Relaxed structures: SiO2

In SiO2, every Si atom was replaced by Ti, Ge or Sn. Each began in the structure of SiO2, and the atoms and the lattice relaxed within its symmetry.

SiO2 (P21/c), relaxed in HSE06 (our DFT code):
{"group": "P2_1/c", "cell": {"a": 8.711, "b": 5.058, "c": 10.055, "beta": 124.62}, "sites": [["O", "4e", 0.0452, 0.1512, 0.2668], ["O", "4e", 0.2083, 0.6837, 0.6871], ["O", "4e", 0.2882, 0.6896, 0.9803], ["O", "4e", 0.4776, 0.0212, 0.7708], ["Si", "4e", 0.1243, 0.6455, 0.7929], ["Si", "4e", 0.3743, 0.7413, 0.168]]}

SiO2 (P21/c), relaxed in vdW-DF3-opt1 (Quantum ESPRESSO):
{"group": "P2_1/c", "cell": {"a": 8.364, "b": 4.809, "c": 9.521, "beta": 122.99}, "sites": [["O", "4e", 0.0661, 0.2374, 0.7626], ["O", "4e", 0.1907, 0.6436, 0.6566], ["O", "4e", 0.3026, 0.6239, 0.9729], ["O", "4e", 0.4683, 0.0237, 0.7909], ["Si", "4e", 0.1243, 0.5647, 0.7835], ["Si", "4e", 0.3735, 0.7337, 0.159]]}

SiO2 (P21/c), relaxed in optB88-vdW (VASP):
{"group": "P2_1/c", "cell": {"a": 8.394, "b": 4.818, "c": 9.551, "beta": 123.02}, "sites": [["O", "4e", 0.0656, 0.2376, 0.7629], ["O", "4e", 0.1925, 0.6434, 0.6592], ["O", "4e", 0.3008, 0.6234, 0.9738], ["O", "4e", 0.4697, 0.0228, 0.7913], ["Si", "4e", 0.1244, 0.564, 0.7842], ["Si", "4e", 0.3734, 0.7339, 0.1596]]}

SiO2 (P21/c), relaxed in r2SCAN+rVV10 (our DFT code):
{"group": "P2_1/c", "cell": {"a": 8.349, "b": 4.796, "c": 9.518, "beta": 123.15}, "sites": [["O", "4e", 0.0647, 0.2428, 0.7629], ["O", "4e", 0.1933, 0.6456, 0.6611], ["O", "4e", 0.2997, 0.6262, 0.9743], ["O", "4e", 0.4705, 0.0223, 0.7906], ["Si", "4e", 0.1243, 0.5677, 0.7848], ["Si", "4e", 0.3735, 0.7344, 0.1601]]}

TiO2 (P21/c), relaxed in HSE06 (our DFT code):
{"group": "P2_1/c", "cell": {"a": 10.179, "b": 5.877, "c": 11.754, "beta": 125.26}, "sites": [["O", "4e", 0.0004, 0.0033, 0.2501], ["O", "4e", 0.2488, 0.7475, 0.0006], ["O", "4e", 0.2512, 0.7478, 0.7518], ["O", "4e", 0.4998, 0.0006, 0.751], ["Ti", "4e", 0.125, 0.7472, 0.8131], ["Ti", "4e", 0.375, 0.7496, 0.1881]]}

TiO2 (P21/c), relaxed in PBEsol (our DFT code):
{"group": "P2_1/c", "cell": {"a": 10.206, "b": 5.893, "c": 11.785, "beta": 125.26}, "sites": [["O", "4e", 0.0005, 0.0036, 0.2501], ["O", "4e", 0.2486, 0.7472, 0.0007], ["O", "4e", 0.2514, 0.7475, 0.7521], ["O", "4e", 0.4998, 0.0007, 0.7512], ["Ti", "4e", 0.125, 0.7468, 0.8132], ["Ti", "4e", 0.375, 0.7496, 0.1882]]}

TiO2 (P21/c), relaxed in r2SCAN (our DFT code):
{"group": "P2_1/c", "cell": {"a": 10.221, "b": 5.901, "c": 11.802, "beta": 125.26}, "sites": [["O", "4e", 0.0006, 0.0036, 0.2502], ["O", "4e", 0.2487, 0.7474, 0.0007], ["O", "4e", 0.2513, 0.7478, 0.7519], ["O", "4e", 0.4998, 0.0006, 0.7511], ["Ti", "4e", 0.125, 0.747, 0.8131], ["Ti", "4e", 0.375, 0.7496, 0.1881]]}

TiO2 (P21/c), relaxed in r2SCAN+rVV10 (our DFT code):
{"group": "P2_1/c", "cell": {"a": 10.211, "b": 5.896, "c": 11.791, "beta": 125.26}, "sites": [["O", "4e", 0.0006, 0.0035, 0.2502], ["O", "4e", 0.2488, 0.7474, 0.0006], ["O", "4e", 0.2512, 0.7478, 0.7518], ["O", "4e", 0.4998, 0.0006, 0.7511], ["Ti", "4e", 0.125, 0.7471, 0.8131], ["Ti", "4e", 0.375, 0.7496, 0.1881]]}

GeO2 (P21/c), relaxed in HSE06 (our DFT code) (doubtful: two programs disagree under PBEsol):
{"group": "P2_1/c", "cell": {"a": 8.885, "b": 5.116, "c": 10.335, "beta": 125.45}, "sites": [["Ge", "4e", 0.1246, 0.6799, 0.3436], ["Ge", "4e", 0.3746, 0.691, 0.2177], ["O", "4e", 0.0744, 0.1506, 0.7983], ["O", "4e", 0.1762, 0.737, 0.531], ["O", "4e", 0.3206, 0.7415, 0.8516], ["O", "4e", 0.4274, 0.1397, 0.7277]]}

GeO2 (P21/c), relaxed in r2SCAN+rVV10 (our DFT code):
{"group": "P2_1/c", "cell": {"a": 8.464, "b": 4.912, "c": 9.741, "beta": 123.74}, "sites": [["Ge", "4e", 0.1232, 0.6104, 0.7654], ["Ge", "4e", 0.3763, 0.6885, 0.1449], ["O", "4e", 0.085, 0.236, 0.2762], ["O", "4e", 0.1658, 0.6838, 0.6135], ["O", "4e", 0.335, 0.706, 0.9485], ["O", "4e", 0.4108, 0.1488, 0.7131]]}

SnO2 (P21/c), relaxed in HSE06 (our DFT code) (doubtful: two programs disagree under PBEsol):
{"group": "P2_1/c", "cell": {"a": 7.606, "b": 5.016, "c": 9.041, "beta": 123.03}, "sites": [["O", "4e", 0.0532, 0.0119, 0.3714], ["O", "4e", 0.1755, 0.5383, 0.5126], ["O", "4e", 0.3677, 0.5995, 0.8553], ["O", "4e", 0.3725, 0.1164, 0.7575], ["Sn", "4e", 0.1167, 0.1537, 0.1903], ["Sn", "4e", 0.3683, 0.6392, 0.0807]]}

SnO2 (P21/c), relaxed in PBEsol (our DFT code) (doubtful: two programs disagree under PBEsol):
{"group": "P2_1/c", "cell": {"a": 7.59, "b": 5.097, "c": 8.663, "beta": 121.65}, "sites": [["O", "4e", 0.0622, 0.0085, 0.383], ["O", "4e", 0.173, 0.5207, 0.5], ["O", "4e", 0.3708, 0.5985, 0.8478], ["O", "4e", 0.3715, 0.1034, 0.769], ["Sn", "4e", 0.1186, 0.1634, 0.1912], ["Sn", "4e", 0.3688, 0.6571, 0.0852]]}

SnO2 (P21/c), relaxed in r2SCAN (our DFT code) (doubtful: two programs disagree under PBEsol):
{"group": "P2_1/c", "cell": {"a": 7.589, "b": 5.061, "c": 8.812, "beta": 122.15}, "sites": [["O", "4e", 0.0576, 0.0108, 0.378], ["O", "4e", 0.1744, 0.5277, 0.5054], ["O", "4e", 0.369, 0.5986, 0.8511], ["O", "4e", 0.3722, 0.1086, 0.7639], ["Sn", "4e", 0.1178, 0.1598, 0.1907], ["Sn", "4e", 0.3685, 0.6496, 0.0831]]}

SnO2 (P21/c), relaxed in vdW-DF3-opt1 (Quantum ESPRESSO) (doubtful: it relaxed to a cell whose proportions differ from the given one's by over 8%):
{"group": "P2_1/c", "cell": {"a": 7.607, "b": 5.124, "c": 8.533, "beta": 121.12}, "sites": [["O", "4e", 0.0656, 0.0073, 0.3868], ["O", "4e", 0.1715, 0.5151, 0.4955], ["O", "4e", 0.3709, 0.0989, 0.7728], ["O", "4e", 0.3719, 0.5979, 0.8454], ["Sn", "4e", 0.1192, 0.1679, 0.1916], ["Sn", "4e", 0.3692, 0.6645, 0.0869]]}

SnO2 (P21/c), relaxed in optB88-vdW (VASP) (doubtful: it relaxed to a cell whose proportions differ from the given one's by over 8%):
{"group": "P2_1/c", "cell": {"a": 7.65, "b": 5.163, "c": 8.523, "beta": 121.0}, "sites": [["O", "4e", 0.068, 0.0052, 0.3883], ["O", "4e", 0.1705, 0.5134, 0.4938], ["O", "4e", 0.3705, 0.0976, 0.7741], ["O", "4e", 0.3729, 0.5974, 0.8444], ["Sn", "4e", 0.1197, 0.1691, 0.1918], ["Sn", "4e", 0.3696, 0.6674, 0.0877]]}

SnO2 (P21/c), relaxed in r2SCAN+rVV10 (our DFT code):
{"group": "P2_1/c", "cell": {"a": 7.561, "b": 5.08, "c": 8.536, "beta": 121.38}, "sites": [["O", "4e", 0.0642, 0.0077, 0.3842], ["O", "4e", 0.1719, 0.519, 0.4979], ["O", "4e", 0.371, 0.102, 0.7699], ["O", "4e", 0.3714, 0.5983, 0.8469], ["Sn", "4e", 0.119, 0.1664, 0.1913], ["Sn", "4e", 0.3692, 0.6613, 0.0862]]}
